Relaxed structures: Mg3Mn4O7

Biaxial strain was applied to Mg3Mn4O7 in the (100) plane. Positive strain is tensile. Indices refer to the conventional cell of the ordered crystal (Immm). On the cubic axes of the simpler crystal in which Mg and Mn aren't told apart, (100) is of the type {110}. The atoms and the rest of the lattice relaxed, so that the only stress is the imposed one.

Mg3Mn4O7 (Immm), spin-polarized, relaxed in PBEsol (VASP):
{"group": "Immm", "cell": {"a": 3.05, "b": 4.261, "c": 21.485}, "sites": [["Mg", "2a", 0, 0, 0], ["Mg", "4i", 0, 0, 0.1419], ["Mn", "4i", 0, 0, 0.2853], ["Mn", "4i", 0, 0, 0.4287], ["O", "2d", 0, 0.5, 0], ["O", "4j", 0, 0.5, 0.1412], ["O", "4j", 0, 0.5, 0.2916], ["O", "4j", 0, 0.5, 0.4302]]}

Mg3Mn4O7 (Immm), -1.2% biaxial strain in the (100) plane, spin-polarized, relaxed in PBEsol (VASP):
{"group": "Immm", "cell": {"a": 3.076, "b": 4.209, "c": 21.228}, "sites": [["Mg", "2a", 0, 0, 0], ["Mg", "4i", 0, 0, 0.1421], ["Mn", "4i", 0, 0, 0.2854], ["Mn", "4i", 0, 0, 0.4287], ["O", "2d", 0, 0.5, 0], ["O", "4j", 0, 0.5, 0.1412], ["O", "4j", 0, 0.5, 0.2915], ["O", "4j", 0, 0.5, 0.4301]]}

Mg3Mn4O7 (Immm), -2.4% biaxial strain in the (100) plane, spin-polarized, relaxed in PBEsol (VASP):
{"group": "Immm", "cell": {"a": 3.104, "b": 4.158, "c": 20.971}, "sites": [["Mg", "2a", 0, 0, 0], ["Mg", "4i", 0, 0, 0.1423], ["Mn", "4i", 0, 0, 0.2856], ["Mn", "4i", 0, 0, 0.4287], ["O", "2d", 0, 0.5, 0], ["O", "4j", 0, 0.5, 0.1413], ["O", "4j", 0, 0.5, 0.2914], ["O", "4j", 0, 0.5, 0.43]]}

Mg3Mn4O7 (Immm), -2.4% biaxial strain in the (100) plane, spin-polarized, relaxed in revTPSS (VASP):
{"group": "Immm", "cell": {"a": 3.131, "b": 4.219, "c": 21.184}, "sites": [["Mg", "2a", 0, 0, 0], ["Mg", "4i", 0, 0, 0.1419], ["Mn", "4i", 0, 0, 0.2853], ["Mn", "4i", 0, 0, 0.4286], ["O", "2d", 0, 0.5, 0], ["O", "4j", 0, 0.5, 0.1419], ["O", "4j", 0, 0.5, 0.2919], ["O", "4j", 0, 0.5, 0.4301]]}

Mg3Mn4O7 (Immm), -3.6% biaxial strain in the (100) plane, spin-polarized, relaxed in PBEsol (VASP):
{"group": "Immm", "cell": {"a": 3.132, "b": 4.107, "c": 20.713}, "sites": [["Mg", "2a", 0, 0, 0], ["Mg", "4i", 0, 0, 0.1426], ["Mn", "4i", 0, 0, 0.286], ["Mn", "4i", 0, 0, 0.4288], ["O", "2d", 0, 0.5, 0], ["O", "4j", 0, 0.5, 0.1413], ["O", "4j", 0, 0.5, 0.2913], ["O", "4j", 0, 0.5, 0.4299]]}

Mg3Mn4O7 (Immm), -3.6% biaxial strain in the (100) plane, other dimensions held, spin-polarized, relaxed in PBEsol (VASP):
{"group": "Immm", "cell": {"a": 3.05, "b": 4.107, "c": 20.713}, "sites": [["Mg", "2a", 0, 0, 0], ["Mg", "4i", 0, 0, 0.1421], ["Mn", "4i", 0, 0, 0.2856], ["Mn", "4i", 0, 0, 0.4289], ["O", "2d", 0, 0.5, 0], ["O", "4j", 0, 0.5, 0.141], ["O", "4j", 0, 0.5, 0.2915], ["O", "4j", 0, 0.5, 0.43]]}

Mg3Mn4O7 (Immm), -3.6% biaxial strain in the (100) plane, other dimensions held, spin-polarized, relaxed in revTPSS (VASP):
{"group": "Immm", "cell": {"a": 3.082, "b": 4.167, "c": 20.923}, "sites": [["Mg", "2a", 0, 0, 0], ["Mg", "4i", 0, 0, 0.1418], ["Mn", "4i", 0, 0, 0.2849], ["Mn", "4i", 0, 0, 0.4286], ["O", "2d", 0, 0.5, 0], ["O", "4j", 0, 0.5, 0.1419], ["O", "4j", 0, 0.5, 0.2922], ["O", "4j", 0, 0.5, 0.4302]]}
